Relaxed structures: InGa2PAs2

In InGa2PAs2, every P atom was replaced by N or Sb. Each began in the structure of InGa2PAs2, and the atoms and the lattice relaxed within its symmetry.

InGa2PAs2 (P3m1), relaxed in PBEsol (VASP):
{"group": "P3m1", "cell": {"a": 4.046, "c": 9.981}, "sites": [["As", "1a", 0, 0, 0.7682], ["As", "1c", "2/3", "1/3", 0.4011], ["Ga", "1a", 0, 0, 0.0128], ["Ga", "1b", "1/3", "2/3", 0.3203], ["In", "1c", "2/3", "1/3", 0.6639], ["P", "1b", "1/3", "2/3", 0.0837]]}

InGa2NAs2 (P3m1), unstable to distortion according to a learned potential, relaxed in PBEsol (VASP):
{"group": "P3m1", "cell": {"a": 3.825, "c": 9.643}, "sites": [["As", "1a", 0, 0, 0.7856], ["As", "1c", "2/3", "1/3", 0.3884], ["Ga", "1a", 0, 0, 0.0404], ["Ga", "1b", "1/3", "2/3", 0.2902], ["In", "1c", "2/3", "1/3", 0.6564], ["N", "1b", "1/3", "2/3", 0.089]]}

InGa2SbAs2 (P3m1), relaxed in PBEsol (VASP):
{"group": "P3m1", "cell": {"a": 4.217, "c": 10.343}, "sites": [["As", "1a", 0, 0, 0.7568], ["As", "1c", "2/3", "1/3", 0.4109], ["Ga", "1a", 0, 0, 0.993], ["Ga", "1b", "1/3", "2/3", 0.3397], ["In", "1c", "2/3", "1/3", 0.6663], ["Sb", "1b", "1/3", "2/3", 0.0833]]}
